Relaxed structures: Zr3Rh2PdAl3

In Zr3Rh2PdAl3, one Rh atom in 6 was replaced by Mn, Co or Pt. All runs used one cell of 27 atoms, in which the atoms and the lattice relaxed.

Zr3Rh2PdAl3 (P31m), relaxed in r2SCAN:
{"group": "P31m", "cell": {"a": 7.236, "c": 3.435}, "sites": [["Al", "3c", 0, 0.2604, 0.5001], ["Pd", "1a", 0, 0, 0.0002], ["Rh", "2b", "1/3", "2/3", 0.4998], ["Zr", "3c", 0, 0.5921, 0]]}

Zr3Rh2PdAl3 (P31m), relaxed in PBEsol:
{"group": "P31m", "cell": {"a": 7.192, "c": 3.411}, "sites": [["Al", "3c", 0, 0.2623, 0.5001], ["Pd", "1a", 0, 0, 0.0002], ["Rh", "2b", "1/3", "2/3", 0.4998], ["Zr", "3c", 0, 0.5938, 0.9999]]}

Zr3Rh2PdAl3 (P31m), relaxed in r2SCAN+SOC:
{"group": "P31m", "cell": {"a": 7.235, "c": 3.437}, "sites": [["Al", "3c", 0, 0.2604, 0.5001], ["Pd", "1a", 0, 0, 0.0002], ["Rh", "2b", "1/3", "2/3", 0.4998], ["Zr", "3c", 0, 0.5922, 0]]}

Zr3Rh2PdAl3 (P31m), relaxed in HSE06:
{"group": "P31m", "cell": {"a": 7.258, "c": 3.389}, "sites": [["Al", "3c", 0, 0.7389, 0.4998], ["Pd", "1a", 0, 0, 0.9997], ["Rh", "2b", "1/3", "2/3", 0.5004], ["Zr", "3c", 0, 0.408, 0]]}

Zr3Rh2PdAl3 (P31m), relaxed in HSE12:
{"group": "P31m", "cell": {"a": 7.267, "c": 3.371}, "sites": [["Al", "3c", 0, 0.7389, 0.4998], ["Pd", "1a", 0, 0, 0.9997], ["Rh", "2b", "1/3", "2/3", 0.5004], ["Zr", "3c", 0, 0.4083, 0]]}

Mn substituting for Rh in Zr3Rh2PdAl3 (P31m), 1 in 6, relaxed in r2SCAN:
{"group": "R3", "cell": {"a": 12.484, "c": 10.3}, "sites": [["Al", "9b", 0.1727, 0.7539, 0.1667], ["Al", "9b", 0.1736, 0.7538, 0.4977], ["Al", "9b", 0.1752, 0.7517, 0.8353], ["Mn", "3a", 0, 0, 0.1675], ["Pd", "9b", 0.0024, 0.6676, 0.6666], ["Rh", "3a", 0, 0, 0.5022], ["Rh", "3a", 0, 0, 0.8306], ["Rh", "9b", 0.0015, 0.3343, 0.5002], ["Zr", "9b", 0.0595, 0.1915, 0.0029], ["Zr", "9b", 0.0603, 0.1926, 0.331], ["Zr", "9b", 0.0614, 0.1997, 0.6662]]}

Mn substituting for Rh in Zr3Rh2PdAl3 (P31m), 1 in 6, relaxed in PBEsol:
{"group": "R3", "cell": {"a": 12.401, "c": 10.239}, "sites": [["Al", "9b", 0.1739, 0.7549, 0.1671], ["Al", "9b", 0.1747, 0.7544, 0.4971], ["Al", "9b", 0.1762, 0.7526, 0.8355], ["Mn", "3a", 0, 0, 0.1676], ["Pd", "9b", 0.0025, 0.6673, 0.6666], ["Rh", "3a", 0, 0, 0.5034], ["Rh", "3a", 0, 0, 0.8291], ["Rh", "9b", 0.0013, 0.3344, 0.5002], ["Zr", "9b", 0.0599, 0.191, 0.0029], ["Zr", "9b", 0.061, 0.1921, 0.3311], ["Zr", "9b", 0.0626, 0.2006, 0.666]]}

Mn substituting for Rh in Zr3Rh2PdAl3 (P31m), 1 in 6, relaxed in r2SCAN+SOC:
{"group": "R3", "cell": {"a": 12.487, "c": 10.295}, "sites": [["Al", "9b", 0.1729, 0.754, 0.8334], ["Al", "9b", 0.1737, 0.7539, 0.1643], ["Al", "9b", 0.1753, 0.7518, 0.5019], ["Mn", "3a", 0, 0, 0.8341], ["Pd", "9b", 0.0024, 0.6676, 0.3332], ["Rh", "3a", 0, 0, 0.1689], ["Rh", "3a", 0, 0, 0.4972], ["Rh", "9b", 0.0015, 0.3343, 0.1669], ["Zr", "9b", 0.0597, 0.1917, 0.6695], ["Zr", "9b", 0.0605, 0.1926, 0.9977], ["Zr", "9b", 0.0616, 0.1998, 0.3329]]}

Mn substituting for Rh in Zr3Rh2PdAl3 (P31m), 1 in 6, relaxed in HSE06:
{"group": "R3", "cell": {"a": 12.549, "c": 10.123}, "sites": [["Al", "9b", 0.1738, 0.7544, 0.1669], ["Al", "9b", 0.1747, 0.754, 0.4973], ["Al", "9b", 0.1763, 0.7525, 0.8354], ["Mn", "3a", 0, 0, 0.1674], ["Pd", "9b", 0.0024, 0.6674, 0.6666], ["Rh", "3a", 0, 0, 0.5033], ["Rh", "3a", 0, 0, 0.8298], ["Rh", "9b", 0.002, 0.3342, 0.5003], ["Zr", "9b", 0.0597, 0.1919, 0.0026], ["Zr", "9b", 0.0608, 0.1929, 0.3312], ["Zr", "9b", 0.062, 0.2013, 0.6663]]}

Mn substituting for Rh in Zr3Rh2PdAl3 (P31m), 1 in 6, relaxed in HSE12:
{"group": "R3", "cell": {"a": 12.559, "c": 10.082}, "sites": [["Al", "9b", 0.1739, 0.7543, 0.1668], ["Al", "9b", 0.1748, 0.754, 0.4974], ["Al", "9b", 0.1763, 0.7525, 0.8354], ["Mn", "3a", 0, 0, 0.1675], ["Pd", "9b", 0.0025, 0.6674, 0.6666], ["Rh", "3a", 0, 0, 0.5035], ["Rh", "3a", 0, 0, 0.8298], ["Rh", "9b", 0.0023, 0.3341, 0.5003], ["Zr", "9b", 0.0597, 0.1921, 0.0024], ["Zr", "9b", 0.0607, 0.193, 0.3312], ["Zr", "9b", 0.0618, 0.2013, 0.6662]]}

Co substituting for Rh in Zr3Rh2PdAl3 (P31m), 1 in 6, relaxed in r2SCAN:
{"group": "R3", "cell": {"a": 12.465, "c": 10.322}, "sites": [["Al", "9b", 0.1729, 0.7543, 0.8342], ["Al", "9b", 0.1737, 0.7541, 0.1643], ["Al", "9b", 0.1749, 0.7522, 0.5015], ["Co", "3a", 0, 0, 0.834], ["Pd", "9b", 0.0001, 0.6686, 0.6667], ["Rh", "3a", 0, 0, 0.17], ["Rh", "3a", 0, 0, 0.4959], ["Rh", "9b", 0.0009, 0.3335, 0.4999], ["Zr", "9b", 0.0593, 0.1921, 0.6686], ["Zr", "9b", 0.06, 0.1928, 0.9986], ["Zr", "9b", 0.0621, 0.2001, 0.3329]]}

Co substituting for Rh in Zr3Rh2PdAl3 (P31m), 1 in 6, relaxed in PBEsol:
{"group": "R3", "cell": {"a": 12.37, "c": 10.284}, "sites": [["Al", "9b", 0.1738, 0.7549, 0.8345], ["Al", "9b", 0.1745, 0.7544, 0.164], ["Al", "9b", 0.1757, 0.7526, 0.5015], ["Co", "3a", 0, 0, 0.834], ["Pd", "9b", 0.0005, 0.6689, 0.6667], ["Rh", "3a", 0, 0, 0.1712], ["Rh", "3a", 0, 0, 0.4949], ["Rh", "9b", 0.0009, 0.3335, 0.5], ["Zr", "9b", 0.0598, 0.1921, 0.6685], ["Zr", "9b", 0.0604, 0.1927, 0.9987], ["Zr", "9b", 0.0631, 0.201, 0.3329]]}

Co substituting for Rh in Zr3Rh2PdAl3 (P31m), 1 in 6, relaxed in r2SCAN+SOC:
{"group": "R3", "cell": {"a": 12.458, "c": 10.332}, "sites": [["Al", "9b", 0.1729, 0.7543, 0.1676], ["Al", "9b", 0.1735, 0.754, 0.4976], ["Al", "9b", 0.1748, 0.7521, 0.8347], ["Co", "3a", 0, 0, 0.1673], ["Pd", "9b", 0.0004, 0.6687, 0], ["Rh", "3a", 0, 0, 0.5035], ["Rh", "3a", 0, 0, 0.8293], ["Rh", "9b", 0.0008, 0.3335, 0.8333], ["Zr", "9b", 0.0593, 0.1922, 0.0019], ["Zr", "9b", 0.0598, 0.1927, 0.3319], ["Zr", "9b", 0.0622, 0.2001, 0.6663]]}

Co substituting for Rh in Zr3Rh2PdAl3 (P31m), 1 in 6, relaxed in HSE06:
{"group": "R3", "cell": {"a": 12.531, "c": 10.133}, "sites": [["Al", "9b", 0.1739, 0.7548, 0.8342], ["Al", "9b", 0.1744, 0.7544, 0.1643], ["Al", "9b", 0.1751, 0.7532, 0.5015], ["Co", "3a", 0, 0, 0.8339], ["Pd", "9b", 0.0002, 0.6685, 0.6667], ["Rh", "3a", 0, 0, 0.1694], ["Rh", "3a", 0, 0, 0.4964], ["Rh", "9b", 0.0007, 0.3334, 0.4999], ["Zr", "9b", 0.0595, 0.1923, 0.6686], ["Zr", "9b", 0.0603, 0.193, 0.9985], ["Zr", "9b", 0.0624, 0.2004, 0.333]]}

Co substituting for Rh in Zr3Rh2PdAl3 (P31m), 1 in 6, relaxed in HSE12:
{"group": "R3", "cell": {"a": 12.644, "c": 9.919}, "sites": [["Al", "9b", 0.1754, 0.7553, 0.8339], ["Al", "9b", 0.1759, 0.7547, 0.1648], ["Al", "9b", 0.1762, 0.7536, 0.5013], ["Co", "3a", 0, 0, 0.8338], ["Pd", "9b", 0, 0.6679, 0.6667], ["Rh", "3a", 0, 0, 0.1682], ["Rh", "3a", 0, 0, 0.498], ["Rh", "9b", 0.0001, 0.3341, 0.1666], ["Zr", "9b", 0.0619, 0.1952, 0.6677], ["Zr", "9b", 0.0625, 0.1957, 0.9993], ["Zr", "9b", 0.0641, 0.2012, 0.333]]}

Pt substituting for Rh in Zr3Rh2PdAl3 (P31m), 1 in 6, relaxed in r2SCAN:
{"group": "R3", "cell": {"a": 12.528, "c": 10.361}, "sites": [["Al", "9b", 0.1732, 0.7531, 0.1673], ["Al", "9b", 0.1733, 0.7532, 0.4987], ["Al", "9b", 0.1734, 0.7532, 0.834], ["Pd", "9b", 0.0009, 0.6667, 0.6667], ["Pt", "3a", 0, 0, 0.8318], ["Rh", "3a", 0, 0, 0.1673], ["Rh", "3a", 0, 0, 0.5007], ["Rh", "9b", 0.0001, 0.3328, 0.8333], ["Zr", "9b", 0.0614, 0.1964, 0.3335], ["Zr", "9b", 0.0616, 0.1992, 0.0021], ["Zr", "9b", 0.0622, 0.2007, 0.6644]]}

Pt substituting for Rh in Zr3Rh2PdAl3 (P31m), 1 in 6, relaxed in PBEsol:
{"group": "R3", "cell": {"a": 12.435, "c": 10.318}, "sites": [["Al", "9b", 0.1742, 0.7537, 0.4988], ["Al", "9b", 0.1742, 0.7535, 0.1674], ["Al", "9b", 0.1743, 0.7536, 0.8338], ["Pd", "9b", 0.0001, 0.6675, 0.0001], ["Pt", "3a", 0, 0, 0.832], ["Rh", "3a", 0, 0, 0.1669], ["Rh", "3a", 0, 0, 0.501], ["Rh", "9b", 0.0002, 0.3329, 0.8333], ["Zr", "9b", 0.0621, 0.1966, 0.3336], ["Zr", "9b", 0.0624, 0.1998, 0.0019], ["Zr", "9b", 0.063, 0.2011, 0.6644]]}

Pt substituting for Rh in Zr3Rh2PdAl3 (P31m), 1 in 6, relaxed in r2SCAN+SOC:
{"group": "R3", "cell": {"a": 12.513, "c": 10.381}, "sites": [["Al", "9b", 0.173, 0.753, 0.5004], ["Al", "9b", 0.1732, 0.7532, 0.1676], ["Al", "9b", 0.1733, 0.753, 0.8321], ["Pd", "9b", 0.0011, 0.667, 0.0001], ["Pt", "3a", 0, 0, 0.1651], ["Rh", "3a", 0, 0, 0.5013], ["Rh", "3a", 0, 0, 0.8335], ["Rh", "9b", 0.0001, 0.3327, 0.1666], ["Zr", "9b", 0.0613, 0.1988, 0.3354], ["Zr", "9b", 0.0615, 0.1967, 0.6669], ["Zr", "9b", 0.062, 0.2003, 0.9977]]}

Pt substituting for Rh in Zr3Rh2PdAl3 (P31m), 1 in 6, relaxed in HSE06:
{"group": "R3", "cell": {"a": 12.635, "c": 10.097}, "sites": [["Al", "9b", 0.1746, 0.7537, 0.8321], ["Al", "9b", 0.1749, 0.7537, 0.5012], ["Al", "9b", 0.175, 0.7536, 0.1668], ["Pd", "9b", 0.0004, 0.6676, 0.3334], ["Pt", "3a", 0, 0, 0.1655], ["Rh", "3a", 0, 0, 0.5], ["Rh", "3a", 0, 0, 0.8342], ["Rh", "9b", 0.0001, 0.3326, 0.1666], ["Zr", "9b", 0.0626, 0.1968, 0.6667], ["Zr", "9b", 0.0631, 0.201, 0.3352], ["Zr", "9b", 0.0638, 0.202, 0.9981]]}

Pt substituting for Rh in Zr3Rh2PdAl3 (P31m), 1 in 6, relaxed in HSE12:
{"group": "R3", "cell": {"a": 12.641, "c": 10.055}, "sites": [["Al", "9b", 0.1745, 0.7537, 0.8321], ["Al", "9b", 0.1749, 0.7537, 0.5013], ["Al", "9b", 0.175, 0.7535, 0.1666], ["Pd", "9b", 0.0004, 0.666, 0.0001], ["Pt", "3a", 0, 0, 0.1655], ["Rh", "3a", 0, 0, 0.5], ["Rh", "3a", 0, 0, 0.8344], ["Rh", "9b", 0.0001, 0.3326, 0.1666], ["Zr", "9b", 0.0625, 0.1967, 0.6667], ["Zr", "9b", 0.0632, 0.2011, 0.3351], ["Zr", "9b", 0.064, 0.2021, 0.9982]]}
